Ba3Ru2SnO9 (Cmmm)

Ba3Ru2SnO9 was derived from Ba3Ti2SnO9 (Cmmm; itself made from BaTiO3 by substitution) by replacing Ti by Ru.

Method
PBE: plane-wave DFT, gave the structure
SevenNet-l3i5: machine-learned potential, relaxed for itself
r2SCAN: meta-GGA DFT, at the PBE geometry

Computing times, on virtual CPUs of a shared Intel Xeon (Granite Rapids) server
Method | k-points | One run
PBE | 6×6×8 | 3 min on 2 CPUs
r2SCAN | 6×6×8 | 2.5 min on 4 CPUs
HSEsol | 4×4×5 | 3.3 min on 12 CPUs
SevenNet-l3i5 | n/a | under 1 s on 1 CPU
One run is the wall time to compute the 15-atom cell from scratch, at fixed geometry with those k-points, plus any analysis of its bands, orbitals and charges, which differs between methods.

The density of states is a broadened average over interpolated bands, and can be 20% or more from the value at the Fermi level itself. Bulk Ba3Ru2SnO9 was computed with parallel spins. At its relaxed geometry under PBE, one antiparallel start ends about 75 meV per magnetic atom higher, and no other order was tried.

Properties
Formation energy (eV/atom): PBE gives −1.865, SevenNet-l3i5 gives −1.848
Spin moment per atom (μB): PBE gives 0.28, r2SCAN gives 0.29
Volume per atom (Å³): PBE gives 13.67, SevenNet-l3i5 gives 13.89
Bulk modulus (GPa): SevenNet-l3i5 gives 154
Density of states within 0.4 eV of E_F (states/eV per atom): PBE gives 0.34, r2SCAN gives 0.21

It has no band gap in PBE, and the states at the Fermi level are mainly Ru d and O p.

Stability
At 0 K, SevenNet-l3i5 finds no imaginary vibration in a supercell of 60 atoms.

Structure
data_Ba3Ru2SnO9
_symmetry_space_group_name_H-M 'Cmmm'
_symmetry_Int_Tables_number 65
_cell_length_a 5.783
_cell_length_b 17.346
_cell_length_c 4.088
_cell_angle_alpha 90
_cell_angle_beta 90
_cell_angle_gamma 90
loop_
_atom_site_label
_atom_site_fract_x
_atom_site_fract_y
_atom_site_fract_z
O1 0 0 0.5
O2 0.2541 0.0856 0
O3 0 0.333 0.5
O4 0.25 0.25 0
Ru1 0 0.3307 0
Sn1 0 0 0
Ba1 0 0.5 0.5
Ba2 0 0.1687 0.5